Monoclinic La3H3I2ClBr3 from first principles

This crystal was built from AcHClBr (R3m) by replacing 66.7% of the Cl by I in an ordered pattern, then replacing Ac by La.

Method
We optimised the atoms and lattice with plane-wave r2SCAN+D3(BJ), keeping the symmetry. For comparison we relaxed it with the hybrid HSE06+D3(BJ) and rVV10.

Computing times, on virtual CPUs of a shared Intel Xeon server
Method | k-points | One run
r2SCAN+D3(BJ) | 4×4×4 | 3.4 min on 2 CPUs
rVV10 | 4×4×4 | 2.6 min on 2 CPUs
HISS+SOC | 2×2×2 | 7.5 min on 4 CPUs
HSE06+D3(BJ) | 3×3×3 | 4.8 min on 4 CPUs
One run is the wall time to compute the 12-atom cell from scratch, at fixed geometry with those k-points, plus any analysis of its bands, orbitals and charges, which differs between methods. Semilocal runs correct the energies, forces and stresses of HSE06+D3(BJ) for a coarse k-mesh, and a single run's time leaves them out.

Spin-orbit coupling is left out of the properties listed below, though the crystal holds I. The formation energy's elemental references include the Br2 molecule and the I2 molecule. HSE06+D3(BJ): In tests on layered crystals, this functional made a layer's own lattice about 1% too small, and put the layers about 3% too close. The HSE06+D3(BJ) k-mesh is coarse, which can put its gap about 0.05 eV off.

Structure
The crystal is monoclinic (Cm). Its primitive cell in POSCAR format:
La3H3I2ClBr3
1.0
0 2.365 -7.3682
6.1854 -3.5718 -0.0094
-6.1854 -3.5718 -0.0094
H I Cl Br La
3 2 1 3 3
Direct
0.0122 0.3374 0.3402
0.0122 0.6735 0.0041
0.0108 0.0007 0.6674
0.7127 0.5722 0.5725
0.7127 0.9058 0.2389
0.7781 0.2606 0.9273
0.2742 0.7584 0.7569
0.2742 0.0902 0.425
0.2815 0.424 0.0906
0.0138 0.0088 0.0046
0.0138 0.338 0.6755
0.0139 0.667 0.3337

Stability
At 0 K, r2SCAN+D3(BJ) finds no imaginary vibration at the zone centre.

Properties
Band gap (eV): r2SCAN+D3(BJ) gives 3.91, HSE06+D3(BJ) gives 4.53, rVV10 gives 3.28
Formation energy (eV/atom): r2SCAN+D3(BJ) gives −1.922, HSE06+D3(BJ) gives −1.914, rVV10 gives −1.780
Volume per atom (Å³): r2SCAN+D3(BJ) gives 27.15, HSE06+D3(BJ) gives 25.53, rVV10 gives 27.24
Bulk modulus (GPa): rVV10 gives 25

In r2SCAN+D3(BJ) the gap is nearly direct; the conduction edge is mainly La d and La f.